Crystal record: VCr2N3 (P-6m2)

This crystal was derived from VW2N3 (P-6m2; itself made from WN by substitution) by replacing W by Cr.

How was it computed?
GPAW relaxed the cell in PBEsol, with GPAW's PBE PAW data sets, plane waves to 850 eV, Gaussian smearing of 0.1 eV. A copy was also relaxed with the machine-learned potential SevenNet-0 and LDA (Quantum ESPRESSO).

Computing times, on virtual CPUs of a shared server
Method | k-points | One run
PBEsol (GPAW) | 16×16×5 | 2.6 min on 2 CPUs
LDA (Quantum ESPRESSO) | 16×16×5 | not given
SevenNet-0 | n/a | under 1 s on 1 CPU
One run is the wall time to compute the 6-atom cell from scratch, at fixed geometry with those k-points, plus any analysis of its bands, orbitals and charges, which differs between methods.

The density of states is a broadened average over interpolated bands, and can be 20% or more from the value at the Fermi level itself. The properties listed below are for a state with no moment on Cr.

What does the calculation predict?
Method | Formation energy (eV/atom) | Volume per atom (Å³) | Bulk modulus (GPa) | Density of states at E_F (states/eV per atom)
PBEsol | −0.897 | 8.03 | n/a | 0.65
SevenNet-0 | −0.683 | 8.47 | 358 | n/a
LDA | −1.170 | 7.82 | n/a | 0.62

It has no band gap in PBEsol, and the states at the Fermi level are mainly Cr d and V d.

What is known of its stability?
At 0 K, SevenNet-0 finds no imaginary vibration at the zone centre.

Where are the atoms?
The crystal is hexagonal (P-6m2). Its primitive cell in POSCAR format:
VCr2N3
1.0
2.6766 0 0
-1.3383 2.318 0
0 0 7.7701
N V Cr
3 1 2
Direct
0.6667 0.3333 0.6706
0.6667 0.3333 0
0.6667 0.3333 0.3294
0 0 0.5
0 0 0.8353
0 0 0.1647